Relaxed structures: K2TaNbO6

In K2TaNbO6, one K atom in 6 was replaced by Na or Ca. All runs used one cell of 30 atoms, in which the atoms and the lattice relaxed.

Na substituting for K in K2TaNbO6 (Fm-3m), 1 in 6, relaxed in PBE (VASP):
{"group": "I-4m2", "cell": {"a": 5.684, "c": 24.11}, "sites": [["K", "2b", 0, 0, 0.5], ["K", "4e", 0, 0, 0.1662], ["K", "4e", 0, 0, 0.3337], ["Na", "2a", 0, 0, 0], ["Nb", "2c", 0, 0.5, 0.25], ["Nb", "4f", 0, 0.5, 0.5827], ["O", "4f", 0, 0.5, 0.1664], ["O", "4f", 0, 0.5, 0.5001], ["O", "4f", 0, 0.5, 0.6664], ["O", "8h", 0.2498, 0.2502, 0.25], ["O", "16j", 0.2487, 0.2489, 0.9177], ["Ta", "2d", 0, 0.5, 0.75], ["Ta", "4f", 0, 0.5, 0.0829]]}

Ca substituting for K in K2TaNbO6 (Fm-3m), 1 in 6, relaxed in PBE (VASP):
{"group": "I-4m2", "cell": {"a": 5.692, "c": 24.142}, "sites": [["Ca", "2a", 0, 0, 0], ["K", "2b", 0, 0, 0.5], ["K", "4e", 0, 0, 0.1674], ["K", "4e", 0, 0, 0.333], ["Nb", "2c", 0, 0.5, 0.25], ["Nb", "4f", 0, 0.5, 0.5835], ["O", "4f", 0, 0.5, 0.1656], ["O", "4f", 0, 0.5, 0.5001], ["O", "4f", 0, 0.5, 0.6656], ["O", "8h", 0.2499, 0.2501, 0.75], ["O", "16j", 0.2448, 0.2451, 0.0803], ["Ta", "2d", 0, 0.5, 0.75], ["Ta", "4f", 0, 0.5, 0.0835]]}
